Relaxed structures: Ge3Si3N8

A uniaxial stress strained Ge3Si3N8 along [0001]. Positive strain is tensile. Indices refer to the conventional cell of the ordered crystal (R3). On the cubic axes of the simpler crystal in which Si and Ge aren't told apart, [0001] is of the type <111>. The atoms and the rest of the lattice relaxed, so that the only stress is the imposed one.

Ge3Si3N8 (R3), -0.5% uniaxial strain along [0001], relaxed in PBE (VASP):
{"group": "R3", "cell": {"a": 9.449, "c": 5.766}, "sites": [["Ge", "9b", 0.167, 0.456, 0.0834], ["N", "3a", 0, 0, 0.4392], ["N", "3a", 0, 0, 0.9402], ["N", "9b", 0.1399, 0.7898, 0.8427], ["N", "9b", 0.1515, 0.3566, 0.3647], ["Si", "9b", 0.1664, 0.7065, 0.5827]]}

Ge3Si3N8 (R3), +0.5% uniaxial strain along [0001], relaxed in PBE (VASP):
{"group": "R3", "cell": {"a": 9.431, "c": 5.824}, "sites": [["Ge", "9b", 0.1673, 0.4552, 0.0837], ["N", "3a", 0, 0, 0.4393], ["N", "3a", 0, 0, 0.9401], ["N", "9b", 0.1395, 0.7891, 0.8424], ["N", "9b", 0.151, 0.3566, 0.3649], ["Si", "9b", 0.1667, 0.7072, 0.5825]]}

Ge3Si3N8 (R3), +1% uniaxial strain along [0001], relaxed in PBE (VASP):
{"group": "R3", "cell": {"a": 9.422, "c": 5.853}, "sites": [["Ge", "9b", 0.1675, 0.4548, 0.0839], ["N", "3a", 0, 0, 0.4393], ["N", "3a", 0, 0, 0.94], ["N", "9b", 0.1393, 0.7887, 0.8423], ["N", "9b", 0.1507, 0.3567, 0.365], ["Si", "9b", 0.1668, 0.7075, 0.5824]]}

Ge3Si3N8 (R3), +1% uniaxial strain along [0001], other dimensions held, relaxed in PBE (VASP):
{"group": "R3", "cell": {"a": 9.442, "c": 5.853}, "sites": [["Ge", "9b", 0.1674, 0.455, 0.0839], ["N", "3a", 0, 0, 0.4388], ["N", "3a", 0, 0, 0.9395], ["N", "9b", 0.1392, 0.7886, 0.8425], ["N", "9b", 0.1507, 0.3568, 0.3651], ["Si", "9b", 0.1667, 0.7074, 0.5825]]}
